Crystal record: C12H24N2Te2 (P-1)

C12H24N2Te2 was modelled from C12H24N2S2 (P-1) by replacing S by Te.

HSE06+D3: hybrid DFT (VASP), gave the structure
G0W0@HSE06: many-body GW (VASP), at the HSE06+D3 geometry

Computing times, on virtual CPUs of a shared AMD EPYC server
Method | k-points | One run
HSE06+D3 (VASP) | 4×3×2 | not given
r2SCAN+D3(BJ) (our DFT code) | 5×4×2 | 98 s on 1 CPU
r2SCAN+D3(BJ)-ATM+SOC (our DFT code) | 5×4×2 | 1.7 min on 2 CPUs
TASK (VASP) | 5×4×2 | not given
DSH (our DFT code) | 3×2×1 | 80 s on 1 CPU
G0W0@HSE06 (VASP) | 3×2×1 | not given
evGW@r2SCAN (VASP) | 3×2×1 | not given
One run is the wall time to compute the 40-atom cell from scratch, at fixed geometry with those k-points, plus any analysis of its bands, orbitals and charges, which differs between methods. One run of DSH (our DFT code) leaves out the run for its permittivity. Semilocal runs correct the energies, forces and stresses of HSE06+D3 (VASP) for a coarse k-mesh, and a single run's time leaves them out.

The G0W0@HSE06 gap is rough, as its basis and k-mesh aren't fully converged. Spin-orbit coupling is left out of the properties listed below, though the crystal holds Te. HSE06+D3 (VASP): In tests on layered crystals, this functional mostly had a layer's own lattice within 1%, but put the layers 2 to 3% too far apart. The HSE06+D3 k-mesh is coarse, which can put its gap about 0.05 eV off.

Method | Band gap (eV) | Volume per atom (Å³) | Harmonic-mean electron mass (m_e)
HSE06+D3 | 1.76 | 10.07 | 2.523
G0W0@HSE06 | 3.32 | n/a | n/a

In HSE06+D3 the valence edge is mainly Te p; the conduction edge is mainly N p and C p. evGW@r2SCAN tends to overestimate gaps. The self-consistent evGW@r2SCAN in the program VASP gives a band gap of 3.70 eV. rVV10 in our DFT code disagrees on the band gap, giving 0.86 eV. The machine-learned potential SevenNet-l3i5+D3(BJ) has no result, as it relaxes the crystal to another structure.

At 0 K, rVV10 in our DFT code finds no imaginary vibration at the zone centre.

data_C12H24N2Te2
_symmetry_space_group_name_H-M 'P-1'
_symmetry_Int_Tables_number 2
_cell_length_a 4.815
_cell_length_b 6.364
_cell_length_c 13.823
_cell_angle_alpha 84.45
_cell_angle_beta 84.89
_cell_angle_gamma 73.18
loop_
_atom_site_label
_atom_site_fract_x
_atom_site_fract_y
_atom_site_fract_z
H1 0.2325 0.1845 0.9605
H2 0.2116 0.7056 0.1827
H3 0.0471 0.0386 0.8423
H4 0.4346 0.1752 0.7515
H5 0.1983 0.4436 0.7403
H6 0.1115 0.6797 0.3614
H7 0.0161 0.0745 0.3023
H8 0.6488 0.1254 0.3458
H9 0.9257 0.0525 0.4282
H10 0.2914 0.4677 0.5634
H11 0.2264 0.2747 0.4912
H12 0.5268 0.1971 0.5641
C1 0.0487 0.5176 0.0479
C2 0.0175 0.2153 0.8295
C3 0.2077 0.2694 0.7421
C4 0.115 0.2216 0.6458
C5 0.8691 0.0204 0.3574
C6 0.2995 0.2949 0.5614
N1 0.0772 0.2902 0.9187
Te1 0.3601 0.2802 0.1207